Relaxed structures: Ta4V9

In Ta4V9, one V atom in 36 (6-fold site) was replaced by Cr or Mn. All runs used one cell of 52 atoms, in which the atoms and the lattice relaxed.

Ta4V9 (R-3m), relaxed in r2SCAN (our DFT code):
{"group": "R-3m", "cell": {"a": 4.962, "c": 27.242}, "sites": [["Ta", "6c", 0, 0, 0.1674], ["Ta", "6c", 0, 0, 0.3525], ["V", "3a", 0, 0, 0], ["V", "6c", 0, 0, 0.4572], ["V", "18h", 0.0019, 0.501, 0.4091]]}

Ta4V9 (R-3m), relaxed in PBEsol (our DFT code):
{"group": "R-3m", "cell": {"a": 4.928, "c": 27.042}, "sites": [["Ta", "6c", 0, 0, 0.1674], ["Ta", "6c", 0, 0, 0.3523], ["V", "3a", 0, 0, 0], ["V", "6c", 0, 0, 0.457], ["V", "18h", 0.0022, 0.5011, 0.4092]]}

Ta4V9 (R-3m), relaxed in vdW-DF2 (VASP):
{"group": "R-3m", "cell": {"a": 5.065, "c": 27.776}, "sites": [["Ta", "6c", 0, 0, 0.1673], ["Ta", "6c", 0, 0, 0.3523], ["V", "3a", 0, 0, 0], ["V", "6c", 0, 0, 0.4568], ["V", "18h", 0.0022, 0.5011, 0.4092]]}

Ta4V9 (R-3m), relaxed in HSE06 (our DFT code):
{"group": "R-3m", "cell": {"a": 4.951, "c": 27.056}, "sites": [["Ta", "6c", 0, 0, 0.1673], ["Ta", "6c", 0, 0, 0.3528], ["V", "3a", 0, 0, 0], ["V", "6c", 0, 0, 0.4577], ["V", "18h", 0.001, 0.5005, 0.409]]}

Cr substituting for V (6-fold site) in Ta4V9 (R-3m), 1 in 36, relaxed in r2SCAN (our DFT code):
{"group": "R-3m", "cell": {"a": 9.938, "c": 27.112}, "sites": [["Cr", "3a", 0, 0, 0], ["Ta", "6c", 0, 0, 0.1667], ["Ta", "6c", 0, 0, 0.3526], ["Ta", "18h", 0.0003, 0.5001, 0.8323], ["Ta", "18h", 0.0006, 0.5003, 0.6476], ["V", "6c", 0, 0, 0.4572], ["V", "9e", 0, 0.5, 0], ["V", "18h", 0.0009, 0.5005, 0.5429], ["V", "18h", 0.0828, 0.1656, 0.2574], ["V", "18h", 0.0833, 0.1667, 0.0746], ["V", "36i", 0.001, 0.2508, 0.591]]}

Cr substituting for V (6-fold site) in Ta4V9 (R-3m), 1 in 36, relaxed in PBEsol (our DFT code):
{"group": "R-3m", "cell": {"a": 9.867, "c": 26.927}, "sites": [["Cr", "3a", 0, 0, 0], ["Ta", "6c", 0, 0, 0.1669], ["Ta", "6c", 0, 0, 0.3524], ["Ta", "18h", 0.0003, 0.5001, 0.8323], ["Ta", "18h", 0.0008, 0.5004, 0.6478], ["V", "6c", 0, 0, 0.457], ["V", "9e", 0, 0.5, 0], ["V", "18h", 0.0009, 0.5004, 0.5431], ["V", "18h", 0.0828, 0.1655, 0.2574], ["V", "18h", 0.0834, 0.1668, 0.0749], ["V", "36i", 0.0012, 0.2509, 0.5909]]}

Cr substituting for V (6-fold site) in Ta4V9 (R-3m), 1 in 36, relaxed in vdW-DF2 (VASP):
{"group": "R-3m", "cell": {"a": 10.144, "c": 27.638}, "sites": [["Cr", "3a", 0, 0, 0], ["Ta", "6c", 0, 0, 0.1666], ["Ta", "6c", 0, 0, 0.3523], ["Ta", "18h", 0.0003, 0.5001, 0.8323], ["Ta", "18h", 0.0004, 0.5002, 0.6478], ["V", "6c", 0, 0, 0.4568], ["V", "9e", 0, 0.5, 0], ["V", "18h", 0.001, 0.5005, 0.5433], ["V", "18h", 0.0827, 0.1655, 0.2573], ["V", "18h", 0.0835, 0.167, 0.0747], ["V", "36i", 0.0012, 0.2509, 0.5909]]}

Cr substituting for V (6-fold site) in Ta4V9 (R-3m), 1 in 36, relaxed in HSE06 (our DFT code):
{"group": "R-3m", "cell": {"a": 9.922, "c": 26.898}, "sites": [["Cr", "3a", 0, 0, 0], ["Ta", "6c", 0, 0, 0.1662], ["Ta", "6c", 0, 0, 0.353], ["Ta", "18h", 0.0004, 0.5002, 0.3527], ["Ta", "18h", 0.0004, 0.5002, 0.8322], ["V", "6c", 0, 0, 0.458], ["V", "9e", 0, 0.5, 0], ["V", "18h", 0.001, 0.5005, 0.5426], ["V", "18h", 0.083, 0.1659, 0.2574], ["V", "18h", 0.0833, 0.1665, 0.074], ["V", "36i", 0.0004, 0.2505, 0.5911]]}

Mn substituting for V (6-fold site) in Ta4V9 (R-3m), 1 in 36, relaxed in r2SCAN (our DFT code):
{"group": "R-3m", "cell": {"a": 9.941, "c": 27.057}, "sites": [["Mn", "3a", 0, 0, 0], ["Ta", "6c", 0, 0, 0.1663], ["Ta", "6c", 0, 0, 0.3525], ["Ta", "18h", 0.0004, 0.5002, 0.832], ["Ta", "18h", 0.0006, 0.5003, 0.6476], ["V", "6c", 0, 0, 0.4572], ["V", "9e", 0, 0.5, 0], ["V", "18h", 0.0017, 0.5009, 0.543], ["V", "18h", 0.0828, 0.1656, 0.2572], ["V", "18h", 0.0831, 0.1661, 0.074], ["V", "36i", 0.0011, 0.2511, 0.591]]}

Mn substituting for V (6-fold site) in Ta4V9 (R-3m), 1 in 36, relaxed in PBEsol (our DFT code):
{"group": "R-3m", "cell": {"a": 9.87, "c": 26.878}, "sites": [["Mn", "3a", 0, 0, 0], ["Ta", "6c", 0, 0, 0.1667], ["Ta", "6c", 0, 0, 0.3523], ["Ta", "18h", 0.0005, 0.5002, 0.8321], ["Ta", "18h", 0.0011, 0.5005, 0.6478], ["V", "6c", 0, 0, 0.457], ["V", "9e", 0, 0.5, 0], ["V", "18h", 0.0016, 0.5008, 0.5431], ["V", "18h", 0.0828, 0.1655, 0.2572], ["V", "18h", 0.0831, 0.1662, 0.0743], ["V", "36i", 0.0013, 0.2511, 0.5909]]}

Mn substituting for V (6-fold site) in Ta4V9 (R-3m), 1 in 36, relaxed in vdW-DF2 (VASP):
{"group": "R-3m", "cell": {"a": 10.148, "c": 27.581}, "sites": [["Mn", "3a", 0, 0, 0], ["Ta", "6c", 0, 0, 0.1663], ["Ta", "6c", 0, 0, 0.3523], ["Ta", "18h", 0.0004, 0.5002, 0.6478], ["Ta", "18h", 0.0005, 0.5002, 0.8321], ["V", "6c", 0, 0, 0.4567], ["V", "9e", 0, 0.5, 0], ["V", "18h", 0.0019, 0.5009, 0.5434], ["V", "18h", 0.0827, 0.1655, 0.2571], ["V", "18h", 0.0832, 0.1664, 0.0741], ["V", "36i", 0.0012, 0.2511, 0.5909]]}
